Relaxed structures: CaSe

Biaxial strain was applied to CaSe in the (001) plane. Positive strain is tensile. The atoms and the rest of the lattice relaxed, so that the only stress is the imposed one.

CaSe (Fm-3m), relaxed in PBEsol (Quantum ESPRESSO):
{"group": "Fm-3m", "cell": {"a": 5.867}, "sites": [["Ca", "4a", 0, 0, 0], ["Se", "4b", 0, 0, 0.5]]}

CaSe (Fm-3m), relaxed in r2SCAN+rVV10 (VASP):
{"group": "Fm-3m", "cell": {"a": 5.92}, "sites": [["Ca", "4a", 0, 0, 0], ["Se", "4b", 0, 0, 0.5]]}

CaSe (Fm-3m), -1% biaxial strain in the (001) plane, relaxed in PBEsol (Quantum ESPRESSO):
{"group": "I4/mmm", "cell": {"a": 4.107, "c": 5.886}, "sites": [["Ca", "2a", 0, 0, 0], ["Se", "2b", 0, 0, 0.5]]}

CaSe (Fm-3m), -1% biaxial strain in the (001) plane, relaxed in PBE (GPAW):
{"group": "I4/mmm", "cell": {"a": 4.175, "c": 5.986}, "sites": [["Ca", "2a", 0, 0, 0], ["Se", "2b", 0, 0, 0.5]]}

CaSe (Fm-3m), -1% biaxial strain in the (001) plane, relaxed in r2SCAN+rVV10 (VASP):
{"group": "I4/mmm", "cell": {"a": 4.144, "c": 5.938}, "sites": [["Ca", "2a", 0, 0, 0], ["Se", "2b", 0, 0, 0.5]]}

CaSe (Fm-3m), -1% biaxial strain in the (001) plane, relaxed in PBE+D3 (SIESTA):
{"group": "I4/mmm", "cell": {"a": 4.142, "c": 5.936}, "sites": [["Ca", "2a", 0, 0, 0], ["Se", "2b", 0, 0, 0.5]]}

CaSe (Fm-3m), +1% biaxial strain in the (001) plane, relaxed in PBEsol (Quantum ESPRESSO):
{"group": "I4/mmm", "cell": {"a": 4.19, "c": 5.849}, "sites": [["Ca", "2a", 0, 0, 0], ["Se", "2b", 0, 0, 0.5]]}

CaSe (Fm-3m), +1% biaxial strain in the (001) plane, relaxed in PBE (GPAW):
{"group": "I4/mmm", "cell": {"a": 4.259, "c": 5.941}, "sites": [["Ca", "2a", 0, 0, 0], ["Se", "2b", 0, 0, 0.5]]}

CaSe (Fm-3m), +1% biaxial strain in the (001) plane, relaxed in r2SCAN+rVV10 (VASP):
{"group": "I4/mmm", "cell": {"a": 4.228, "c": 5.901}, "sites": [["Ca", "2a", 0, 0, 0], ["Se", "2b", 0, 0, 0.5]]}

CaSe (Fm-3m), +1% biaxial strain in the (001) plane, relaxed in PBE+D3 (SIESTA):
{"group": "I4/mmm", "cell": {"a": 4.226, "c": 5.899}, "sites": [["Ca", "2a", 0, 0, 0], ["Se", "2b", 0, 0, 0.5]]}

CaSe (Fm-3m), +2% biaxial strain in the (001) plane, relaxed in PBEsol (Quantum ESPRESSO):
{"group": "I4/mmm", "cell": {"a": 4.232, "c": 5.831}, "sites": [["Ca", "2a", 0, 0, 0], ["Se", "2b", 0, 0, 0.5]]}

CaSe (Fm-3m), +2% biaxial strain in the (001) plane, relaxed in PBE (GPAW):
{"group": "I4/mmm", "cell": {"a": 4.301, "c": 5.92}, "sites": [["Ca", "2a", 0, 0, 0], ["Se", "2b", 0, 0, 0.5]]}

CaSe (Fm-3m), +2% biaxial strain in the (001) plane, relaxed in r2SCAN+rVV10 (VASP):
{"group": "I4/mmm", "cell": {"a": 4.27, "c": 5.883}, "sites": [["Ca", "2a", 0, 0, 0], ["Se", "2b", 0, 0, 0.5]]}

CaSe (Fm-3m), +2% biaxial strain in the (001) plane, relaxed in PBE+D3 (SIESTA):
{"group": "I4/mmm", "cell": {"a": 4.268, "c": 5.882}, "sites": [["Ca", "2a", 0, 0, 0], ["Se", "2b", 0, 0, 0.5]]}

CaSe (Fm-3m), +2% biaxial strain in the (001) plane, other dimensions held, relaxed in PBEsol (Quantum ESPRESSO):
{"group": "I4/mmm", "cell": {"a": 4.232, "c": 5.867}, "sites": [["Ca", "2a", 0, 0, 0], ["Se", "2b", 0, 0, 0.5]]}

CaSe (Fm-3m), +2% biaxial strain in the (001) plane, other dimensions held, relaxed in PBE (GPAW):
{"group": "I4/mmm", "cell": {"a": 4.301, "c": 5.963}, "sites": [["Ca", "2a", 0, 0, 0], ["Se", "2b", 0, 0, 0.5]]}

CaSe (Fm-3m), +2% biaxial strain in the (001) plane, other dimensions held, relaxed in r2SCAN+rVV10 (VASP):
{"group": "I4/mmm", "cell": {"a": 4.27, "c": 5.92}, "sites": [["Ca", "2a", 0, 0, 0], ["Se", "2b", 0, 0, 0.5]]}

CaSe (Fm-3m), +2% biaxial strain in the (001) plane, other dimensions held, relaxed in PBE+D3 (SIESTA):
{"group": "I4/mmm", "cell": {"a": 4.268, "c": 5.917}, "sites": [["Ca", "2a", 0, 0, 0], ["Se", "2b", 0, 0, 0.5]]}
